Cubic Ti4Fe3Re from first principles

This crystal was derived from TiRe (Pm-3m) by replacing 75% of the Re by Fe in an ordered pattern.

How was it computed?
We optimised the atoms and lattice with plane-wave PBEsol in VASP, keeping the symmetry. For comparison we relaxed it with the machine-learned potential PET-OMAD-S.

Computing times, on virtual CPUs of a shared Intel Xeon server
Method | k-points | One run
PBEsol (VASP) | 9×9×9 | 86 s on 1 CPU
PET-OMAD-S | n/a | under 1 s on 1 CPU
One run is the wall time to compute the 8-atom cell from scratch, at fixed geometry with those k-points, plus any analysis of its bands, orbitals and charges, which differs between methods.

The properties listed below are for a state with no moment on Fe. The thermal expansion is from quasi-harmonic theory to first order, for the perfect crystal. Against 85 measured crystals, PBEsol's mean coefficient was typically 8% off in insulators and 12% in metals, mostly too low, and one time in ten a quarter off or more. The phonons were computed in supercells, with k-meshes of their own and a smearing of 0.3 eV. The learned potential's expansion is only a rough guide: typically 10% off PBEsol's, and at times a third or more. A metal's electrons add a small part, which the learned potential leaves out. The heat capacity is that of harmonic phonons and any free electrons at the static lattice, with the work of expansion. Against 97 measured crystals, PBEsol's heat capacity was typically 1.5% off, and one time in ten 5% or more.

Where are the atoms?
data_Ti4Fe3Re
_symmetry_space_group_name_H-M 'Im-3m'
_symmetry_Int_Tables_number 229
_cell_length_a 5.933
_cell_length_b 5.933
_cell_length_c 5.933
_cell_angle_alpha 90
_cell_angle_beta 90
_cell_angle_gamma 90
loop_
_atom_site_label
_atom_site_fract_x
_atom_site_fract_y
_atom_site_fract_z
Ti1 0.25 0.25 0.25
Fe1 0 0 0.5
Re1 0 0 0

What is known of its stability?
At 0 K, PBEsol finds no imaginary vibration at the zone centre. Its PBEsol energy of mixing from TiRe and TiFe in the Pm-3m structure is +28 meV/atom.

What does the calculation predict?
Property | PBEsol | PET-OMAD-S
Formation energy (eV/atom) | −0.434 | n/a
Volume per atom (Å³) | 13.05 | 13.08
Mean linear thermal expansion coefficient at 300 K (10⁻⁶/K) | 7.10 | 8.26
Heat capacity at constant pressure at 300 K (J/(K·mol of atoms)) | 23.0 | 22.9

It has no band gap in PBEsol.